Monoclinic HfTi2O6 from first principles

The starting structure is a calculated one from the Alexandria database (agm002175279).

Method
VASP relaxed the cell in r2SCAN, with PBE PAW potentials (O, Ti_sv, Hf_pv), a 520 eV cutoff, Gaussian smearing of 0.1 eV. That geometry also served for the hybrid HSE06 (VASP). A copy was also relaxed with PBEsol (Quantum ESPRESSO) and the machine-learned potential SevenNet-l3i5.

Computing times, on virtual CPUs of a shared Intel Xeon server
Method | k-points | One run
r2SCAN (VASP) | 8×8×5 | not given
r2SCAN (GPAW) | 8×8×5 | 11 min on 6 CPUs
PBEsol (Quantum ESPRESSO) | 8×8×5 | not given
mBEEF (VASP) | 8×8×5 | not given
MS2 (VASP) | 8×8×5 | not given
HSE06 (VASP) | 4×4×3 | not given
SevenNet-l3i5 | n/a | under 1 s on 1 CPU
PBEsol+DMFT (w2dynamics) | 10×10×10 | not given
One run is the wall time to compute the 9-atom cell from scratch, at fixed geometry with those k-points, plus any analysis of its bands, orbitals and charges, which differs between methods. DMFT's k-points and times are for primitive cells, which can have fewer atoms, and one run covers its bands and all the iterations of its loop.

A machine-learned potential finds that this structure, once disturbed, distorts and gains at least 32 meV per atom.

Properties
Property | Method and value
Band gap (eV) | r2SCAN gives 3.44, HSE06 gives 4.63, PBEsol gives 2.86
Formation energy (eV/atom) | r2SCAN gives −3.488, PBEsol gives −3.252, SevenNet-l3i5 gives −3.164
Volume per atom (Å³) | r2SCAN gives 11.46, PBEsol gives 11.30, SevenNet-l3i5 gives 11.65
Bulk modulus (GPa) | SevenNet-l3i5 gives 141
Harmonic-mean electron mass (m_e) | r2SCAN gives 1.223
Harmonic-mean hole mass (m_e) | r2SCAN gives 1.10

In r2SCAN the gap is indirect; the valence edge is mainly O p; the conduction edge is mainly Ti d. Dynamical mean-field theory (PBEsol+DMFT in w2dynamics; U = 4.6 eV and J = 0.57 eV on Ti d; a static U of 8 eV on O p) describes the paramagnet at 600 K. Such results depend on U and J, and a gap is typically 0.6 eV off. The paramagnet is an insulator, whose states are 3% Ti d just below the gap and 90% just above. It has a gap of about 4.3 eV and no large unscreened d moment.

Stability
At 0 K, SevenNet-l3i5 finds it unstable, with imaginary vibration at the zone centre (down to 97i cm⁻¹).

Structure
The crystal is monoclinic (C2/m). Its primitive cell in extended XYZ format, in Å:
9
Lattice="4.9169 -1.812 -0.0012 4.9169 1.812 -0.0012 -3.1963 0 5.7881" pbc="T T T"
O -2.042 0 4.079
O 8.68 0 1.706
O 1.449 0 2.296
O 5.188 0 3.49
O 0.631 0 5.26
O 6.006 0 0.526
Ti -0.244 0 3.602
Ti 6.882 0 2.183
Hf 0 0 0

Hf has 8 O at 2.06 to 2.72 Å; Ti has 6 O at 1.86 to 2.14 Å.